Relaxed structures: Pt3Al

Biaxial strain was applied to Pt3Al in the (001) plane. Positive strain is tensile. The atoms and the rest of the lattice relaxed, so that the only stress is the imposed one.

Pt3Al (Pm-3m), unstable to distortion according to a learned potential, relaxed in revPBE (Quantum ESPRESSO):
{"group": "Pm-3m", "cell": {"a": 3.93}, "sites": [["Al", "1a", 0, 0, 0], ["Pt", "3c", 0, 0.5, 0.5]]}

Pt3Al (Pm-3m), -1.6% biaxial strain in the (001) plane, relaxed in r2SCAN (VASP):
{"group": "P4/mmm", "cell": {"a": 3.829, "c": 3.957}, "sites": [["Al", "1a", 0, 0, 0], ["Pt", "1c", 0.5, 0.5, 0], ["Pt", "2e", 0, 0.5, 0.5]]}

Pt3Al (Pm-3m), -1.6% biaxial strain in the (001) plane, relaxed in PBEsol (GPAW):
{"group": "P4/mmm", "cell": {"a": 3.815, "c": 3.943}, "sites": [["Al", "1a", 0, 0, 0], ["Pt", "1c", 0.5, 0.5, 0], ["Pt", "2e", 0, 0.5, 0.5]]}

Pt3Al (Pm-3m), -0.8% biaxial strain in the (001) plane, relaxed in r2SCAN (VASP):
{"group": "P4/mmm", "cell": {"a": 3.86, "c": 3.924}, "sites": [["Al", "1a", 0, 0, 0], ["Pt", "1c", 0.5, 0.5, 0], ["Pt", "2e", 0, 0.5, 0.5]]}

Pt3Al (Pm-3m), -0.8% biaxial strain in the (001) plane, relaxed in PBEsol (GPAW):
{"group": "P4/mmm", "cell": {"a": 3.846, "c": 3.91}, "sites": [["Al", "1a", 0, 0, 0], ["Pt", "1c", 0.5, 0.5, 0], ["Pt", "2e", 0, 0.5, 0.5]]}

Pt3Al (Pm-3m), +0.8% biaxial strain in the (001) plane, relaxed in r2SCAN (VASP):
{"group": "P4/mmm", "cell": {"a": 3.922, "c": 3.858}, "sites": [["Al", "1a", 0, 0, 0], ["Pt", "1c", 0.5, 0.5, 0], ["Pt", "2e", 0, 0.5, 0.5]]}

Pt3Al (Pm-3m), +0.8% biaxial strain in the (001) plane, relaxed in PBEsol (GPAW):
{"group": "P4/mmm", "cell": {"a": 3.908, "c": 3.843}, "sites": [["Al", "1a", 0, 0, 0], ["Pt", "1c", 0.5, 0.5, 0], ["Pt", "2e", 0, 0.5, 0.5]]}

Pt3Al (Pm-3m), +1.6% biaxial strain in the (001) plane, relaxed in r2SCAN (VASP):
{"group": "P4/mmm", "cell": {"a": 3.953, "c": 3.822}, "sites": [["Al", "1a", 0, 0, 0], ["Pt", "1c", 0.5, 0.5, 0], ["Pt", "2e", 0, 0.5, 0.5]]}

Pt3Al (Pm-3m), +1.6% biaxial strain in the (001) plane, relaxed in PBEsol (GPAW):
{"group": "P4/mmm", "cell": {"a": 3.939, "c": 3.808}, "sites": [["Al", "1a", 0, 0, 0], ["Pt", "1c", 0.5, 0.5, 0], ["Pt", "2e", 0, 0.5, 0.5]]}

Pt3Al (Pm-3m), +1.6% biaxial strain in the (001) plane, relaxed in revPBE (Quantum ESPRESSO):
{"group": "P4/mmm", "cell": {"a": 3.993, "c": 3.861}, "sites": [["Al", "1a", 0, 0, 0], ["Pt", "1c", 0.5, 0.5, 0], ["Pt", "2e", 0, 0.5, 0.5]]}

Pt3Al (Pm-3m), +1.6% biaxial strain in the (001) plane, other dimensions held, relaxed in r2SCAN (VASP):
{"group": "P4/mmm", "cell": {"a": 3.953, "c": 3.891}, "sites": [["Al", "1a", 0, 0, 0], ["Pt", "1c", 0.5, 0.5, 0], ["Pt", "2e", 0, 0.5, 0.5]]}

Pt3Al (Pm-3m), +1.6% biaxial strain in the (001) plane, other dimensions held, relaxed in PBEsol (GPAW):
{"group": "P4/mmm", "cell": {"a": 3.939, "c": 3.877}, "sites": [["Al", "1a", 0, 0, 0], ["Pt", "1c", 0.5, 0.5, 0], ["Pt", "2e", 0, 0.5, 0.5]]}
